Relaxed structures: RuGa

Biaxial strain was applied to RuGa in the (001) plane. Positive strain is tensile. The atoms and the rest of the lattice relaxed, so that the only stress is the imposed one.

RuGa (Pm-3m), relaxed in TM (VASP):
{"group": "Pm-3m", "cell": {"a": 2.997}, "sites": [["Ga", "1a", 0, 0, 0], ["Ru", "1b", 0.5, 0.5, 0.5]]}

RuGa (Pm-3m), relaxed in HSE06 (VASP):
{"group": "Pm-3m", "cell": {"a": 2.995}, "sites": [["Ga", "1a", 0, 0, 0], ["Ru", "1b", 0.5, 0.5, 0.5]]}

RuGa (Pm-3m), relaxed in optB88-vdW (CP2K):
{"group": "Pm-3m", "cell": {"a": 3.045}, "sites": [["Ga", "1a", 0, 0, 0], ["Ru", "1b", 0.5, 0.5, 0.5]]}

RuGa (Pm-3m), -1.5% biaxial strain in the (001) plane, relaxed in r2SCAN (VASP):
{"group": "P4/mmm", "cell": {"a": 2.955, "c": 3.05}, "sites": [["Ga", "1a", 0, 0, 0], ["Ru", "1d", 0.5, 0.5, 0.5]]}

RuGa (Pm-3m), -1.5% biaxial strain in the (001) plane, relaxed in PBEsol (VASP):
{"group": "P4/mmm", "cell": {"a": 2.946, "c": 3.041}, "sites": [["Ga", "1a", 0, 0, 0], ["Ru", "1d", 0.5, 0.5, 0.5]]}

RuGa (Pm-3m), -1.5% biaxial strain in the (001) plane, relaxed in TM (VASP):
{"group": "P4/mmm", "cell": {"a": 2.952, "c": 3.05}, "sites": [["Ga", "1a", 0, 0, 0], ["Ru", "1d", 0.5, 0.5, 0.5]]}

RuGa (Pm-3m), -1.5% biaxial strain in the (001) plane, relaxed in SCAN (VASP):
{"group": "P4/mmm", "cell": {"a": 2.938, "c": 3.028}, "sites": [["Ga", "1a", 0, 0, 0], ["Ru", "1d", 0.5, 0.5, 0.5]]}

RuGa (Pm-3m), -1.5% biaxial strain in the (001) plane, relaxed in HSE06 (VASP):
{"group": "P4/mmm", "cell": {"a": 2.95, "c": 3.043}, "sites": [["Ga", "1a", 0, 0, 0], ["Ru", "1d", 0.5, 0.5, 0.5]]}

RuGa (Pm-3m), -1.5% biaxial strain in the (001) plane, relaxed in optB88-vdW (CP2K):
{"group": "P4/mmm", "cell": {"a": 2.999, "c": 3.096}, "sites": [["Ga", "1a", 0, 0, 0], ["Ru", "1d", 0.5, 0.5, 0.5]]}

RuGa (Pm-3m), -0.75% biaxial strain in the (001) plane, relaxed in r2SCAN (VASP):
{"group": "P4/mmm", "cell": {"a": 2.977, "c": 3.024}, "sites": [["Ga", "1a", 0, 0, 0], ["Ru", "1d", 0.5, 0.5, 0.5]]}

RuGa (Pm-3m), -0.75% biaxial strain in the (001) plane, relaxed in PBEsol (VASP):
{"group": "P4/mmm", "cell": {"a": 2.968, "c": 3.015}, "sites": [["Ga", "1a", 0, 0, 0], ["Ru", "1d", 0.5, 0.5, 0.5]]}

RuGa (Pm-3m), -0.75% biaxial strain in the (001) plane, relaxed in TM (VASP):
{"group": "P4/mmm", "cell": {"a": 2.974, "c": 3.02}, "sites": [["Ga", "1a", 0, 0, 0], ["Ru", "1d", 0.5, 0.5, 0.5]]}

RuGa (Pm-3m), -0.75% biaxial strain in the (001) plane, relaxed in SCAN (VASP):
{"group": "P4/mmm", "cell": {"a": 2.96, "c": 3.005}, "sites": [["Ga", "1a", 0, 0, 0], ["Ru", "1d", 0.5, 0.5, 0.5]]}

RuGa (Pm-3m), -0.75% biaxial strain in the (001) plane, relaxed in HSE06 (VASP):
{"group": "P4/mmm", "cell": {"a": 2.972, "c": 3.023}, "sites": [["Ga", "1a", 0, 0, 0], ["Ru", "1d", 0.5, 0.5, 0.5]]}

RuGa (Pm-3m), -0.75% biaxial strain in the (001) plane, relaxed in optB88-vdW (CP2K):
{"group": "P4/mmm", "cell": {"a": 3.022, "c": 3.07}, "sites": [["Ga", "1a", 0, 0, 0], ["Ru", "1d", 0.5, 0.5, 0.5]]}

RuGa (Pm-3m), +0.75% biaxial strain in the (001) plane, relaxed in r2SCAN (VASP):
{"group": "P4/mmm", "cell": {"a": 3.022, "c": 2.977}, "sites": [["Ga", "1a", 0, 0, 0], ["Ru", "1d", 0.5, 0.5, 0.5]]}

RuGa (Pm-3m), +0.75% biaxial strain in the (001) plane, relaxed in PBEsol (VASP):
{"group": "P4/mmm", "cell": {"a": 3.013, "c": 2.967}, "sites": [["Ga", "1a", 0, 0, 0], ["Ru", "1d", 0.5, 0.5, 0.5]]}

RuGa (Pm-3m), +0.75% biaxial strain in the (001) plane, relaxed in TM (VASP):
{"group": "P4/mmm", "cell": {"a": 3.019, "c": 2.974}, "sites": [["Ga", "1a", 0, 0, 0], ["Ru", "1d", 0.5, 0.5, 0.5]]}

RuGa (Pm-3m), +0.75% biaxial strain in the (001) plane, relaxed in SCAN (VASP):
{"group": "P4/mmm", "cell": {"a": 3.005, "c": 2.957}, "sites": [["Ga", "1a", 0, 0, 0], ["Ru", "1d", 0.5, 0.5, 0.5]]}

RuGa (Pm-3m), +0.75% biaxial strain in the (001) plane, relaxed in HSE06 (VASP):
{"group": "P4/mmm", "cell": {"a": 3.017, "c": 2.968}, "sites": [["Ga", "1a", 0, 0, 0], ["Ru", "1d", 0.5, 0.5, 0.5]]}

RuGa (Pm-3m), +0.75% biaxial strain in the (001) plane, relaxed in optB88-vdW (CP2K):
{"group": "P4/mmm", "cell": {"a": 3.068, "c": 3.022}, "sites": [["Ga", "1a", 0, 0, 0], ["Ru", "1d", 0.5, 0.5, 0.5]]}

RuGa (Pm-3m), +1.5% biaxial strain in the (001) plane, relaxed in r2SCAN (VASP):
{"group": "P4/mmm", "cell": {"a": 3.045, "c": 2.955}, "sites": [["Ga", "1a", 0, 0, 0], ["Ru", "1d", 0.5, 0.5, 0.5]]}

RuGa (Pm-3m), +1.5% biaxial strain in the (001) plane, relaxed in PBEsol (VASP):
{"group": "P4/mmm", "cell": {"a": 3.035, "c": 2.944}, "sites": [["Ga", "1a", 0, 0, 0], ["Ru", "1d", 0.5, 0.5, 0.5]]}

RuGa (Pm-3m), +1.5% biaxial strain in the (001) plane, relaxed in TM (VASP):
{"group": "P4/mmm", "cell": {"a": 3.042, "c": 2.957}, "sites": [["Ga", "1a", 0, 0, 0], ["Ru", "1d", 0.5, 0.5, 0.5]]}

RuGa (Pm-3m), +1.5% biaxial strain in the (001) plane, relaxed in SCAN (VASP):
{"group": "P4/mmm", "cell": {"a": 3.027, "c": 2.936}, "sites": [["Ga", "1a", 0, 0, 0], ["Ru", "1d", 0.5, 0.5, 0.5]]}

RuGa (Pm-3m), +1.5% biaxial strain in the (001) plane, relaxed in HSE06 (VASP):
{"group": "P4/mmm", "cell": {"a": 3.04, "c": 2.952}, "sites": [["Ga", "1a", 0, 0, 0], ["Ru", "1d", 0.5, 0.5, 0.5]]}

RuGa (Pm-3m), +1.5% biaxial strain in the (001) plane, relaxed in optB88-vdW (CP2K):
{"group": "P4/mmm", "cell": {"a": 3.091, "c": 2.999}, "sites": [["Ga", "1a", 0, 0, 0], ["Ru", "1d", 0.5, 0.5, 0.5]]}

RuGa (Pm-3m), +1.5% biaxial strain in the (001) plane, other dimensions held, relaxed in r2SCAN (VASP):
{"group": "P4/mmm", "cell": {"a": 3.045, "c": 3.0}, "sites": [["Ga", "1a", 0, 0, 0], ["Ru", "1d", 0.5, 0.5, 0.5]]}

RuGa (Pm-3m), +1.5% biaxial strain in the (001) plane, other dimensions held, relaxed in PBEsol (VASP):
{"group": "P4/mmm", "cell": {"a": 3.035, "c": 2.991}, "sites": [["Ga", "1a", 0, 0, 0], ["Ru", "1d", 0.5, 0.5, 0.5]]}

RuGa (Pm-3m), +1.5% biaxial strain in the (001) plane, other dimensions held, relaxed in TM (VASP):
{"group": "P4/mmm", "cell": {"a": 3.042, "c": 2.997}, "sites": [["Ga", "1a", 0, 0, 0], ["Ru", "1d", 0.5, 0.5, 0.5]]}

RuGa (Pm-3m), +1.5% biaxial strain in the (001) plane, other dimensions held, relaxed in SCAN (VASP):
{"group": "P4/mmm", "cell": {"a": 3.027, "c": 2.983}, "sites": [["Ga", "1a", 0, 0, 0], ["Ru", "1d", 0.5, 0.5, 0.5]]}

RuGa (Pm-3m), +1.5% biaxial strain in the (001) plane, other dimensions held, relaxed in HSE06 (VASP):
{"group": "P4/mmm", "cell": {"a": 3.04, "c": 2.995}, "sites": [["Ga", "1a", 0, 0, 0], ["Ru", "1d", 0.5, 0.5, 0.5]]}

RuGa (Pm-3m), +1.5% biaxial strain in the (001) plane, other dimensions held, relaxed in optB88-vdW (CP2K):
{"group": "P4/mmm", "cell": {"a": 3.091, "c": 3.045}, "sites": [["Ga", "1a", 0, 0, 0], ["Ru", "1d", 0.5, 0.5, 0.5]]}
